Computed properties of Be2Zn3SSe4 (R3m)

Be2Zn3SSe4 was modelled from Cd2Zn3SSe4 (R3m; itself made from ZnSe by substitution) by replacing Cd by Be.

Method
We optimised the atoms and lattice with plane-wave HSE06 in VASP, keeping the symmetry. For comparison we relaxed it with r2SCAN (VASP) and the machine-learned potential MACE-MPA-0.

Computing times, on virtual CPUs of a shared Intel Xeon server
Method | k-points | One run
HSE06 (VASP) | 4×4×4 | 8.8 min on 16 CPUs
r2SCAN (VASP) | 8×8×8 | 4.8 min on 4 CPUs
HLE17 (VASP) | 8×8×8 | 8.4 min on 2 CPUs
r2SCAN+D3(BJ) (VASP) | 8×8×8 | 23 min on 2 CPUs
MACE-MPA-0 | n/a | under 1 s on 1 CPU
One run is the wall time to compute the 10-atom cell from scratch, at fixed geometry with those k-points, plus any analysis of its bands, orbitals and charges, which differs between methods. Semilocal runs correct the energies, forces and stresses of HSE06 (VASP) for a coarse k-mesh, and a single run's time leaves them out.

The formation energy's elemental references include the S8 molecule. The HSE06 k-mesh is coarse, which can put its gap about 0.05 eV off.

Properties
Property | HSE06 | r2SCAN | MACE-MPA-0
Band gap (eV) | 3.12 | 2.64 | n/a
Formation energy (eV/atom) | −0.851 | −0.859 | −0.721
Volume per atom (Å³) | 20.06 | 19.95 | 20.62
Bulk modulus (GPa) | n/a | n/a | 65
Harmonic-mean electron mass (m_e) | n/a | 0.182 | n/a
Harmonic-mean hole mass (m_e) | n/a | 0.39 | n/a

In HSE06 the gap is direct; the valence edge is mainly Se p; the conduction edge is mainly Se s and Zn s.

Stability
At 0 K, MACE-MPA-0 finds no imaginary vibration in a supercell of 40 atoms.

Structure
The crystal is trigonal (R3m). Its primitive cell in POSCAR format:
Be2Zn3SSe4
1.0
-1.916 3.3187 0
1.916 3.3187 0
-1.916 -1.1062 -15.7714
S Zn Se Be
1 3 4 2
Direct
0.2538 0.4924 0.2386
0.9996 0.0007 0.0011
0.2044 0.5912 0.3867
0.7992 0.4015 0.6023
0.6462 0.7076 0.0614
0.8508 0.2984 0.4477
0.4459 0.1083 0.6624
0.0514 0.8972 0.8458
0.5995 0.801 0.2014
0.3991 0.2018 0.8027